Crystal record: Cs2Li4Br3Cl3 (I222)

This crystal was derived from CsLi2Br3 (P-4m2) by replacing 50% of the Br by Cl in an ordered pattern.

The geometry is from HSE06 (our DFT code, 420 eV cutoff) under symmetry constraints. Values from r2SCAN (our DFT code) and the hybrid HISS+SOC (our DFT code) follow a separate relaxation.

Computing times, on virtual CPUs of a shared AMD EPYC server
Method | k-points | One run
HSE06 (our DFT code) | 4×4×4 | 98 s on 2 CPUs
r2SCAN (our DFT code) | 4×4×4 | 55 s on 1 CPU
MS0 (VASP) | 4×4×4 | not given
LAK (VASP) | 4×4×4 | not given
HISS+SOC (our DFT code) | 3×3×3 | 2.2 min on 6 CPUs
One run is the wall time to compute the 12-atom cell from scratch, at fixed geometry with those k-points, plus any analysis of its bands, orbitals and charges, which differs between methods. Semilocal runs correct the energies, forces and stresses of HISS+SOC (our DFT code) for a coarse k-mesh, and a single run's time leaves them out.

The formation energy's elemental references include the Br2 molecule. HISS is a doubly range-separated hybrid on PBE, with exact exchange only at middle range.

The crystal is orthorhombic (I222). Its primitive cell in extended XYZ format, in Å:
12
Lattice="-4.1776 4.1776 0 -4.1464 -4.1464 0 4.162 -0.0156 9.7001" pbc="T T T"
Li -4.05 -1.979 3.53
Li -4.274 2.01 3.53
Li 2.167 0.096 6.17
Li -2.167 -0.096 6.17
Br 0 0 4.85
Br -2.089 2.089 2.101
Br -2.089 2.089 7.599
Cl -4.162 0.016 4.85
Cl -2.073 -2.073 2.138
Cl -2.073 -2.073 7.562
Cs 0 0 0.06
Cs 0 0 9.64

At 0 K, HSE06 finds no imaginary vibration at the zone centre. Its HSE06 energy of mixing from CsLi2Br3 and CsLi2Cl3 in the P-4m2 structure is +4 meV/atom.

Property | HSE06 | r2SCAN | HISS+SOC
Band gap (eV) | 6.12 | 5.66 | 6.66
Formation energy (eV/atom) | −1.880 | −2.012 | n/a
Volume per atom (Å³) | 28.00 | 27.66 | 27.45
Bulk modulus (GPa) | n/a | n/a | 20
Harmonic-mean electron mass (m_e) | n/a | 0.400 | 0.392

MS0 in the program VASP disagrees on the harmonic-mean electron mass, giving 0.564 m_e. LDA in the program GPAW disagrees on the volume per atom, giving 25.20 Å³.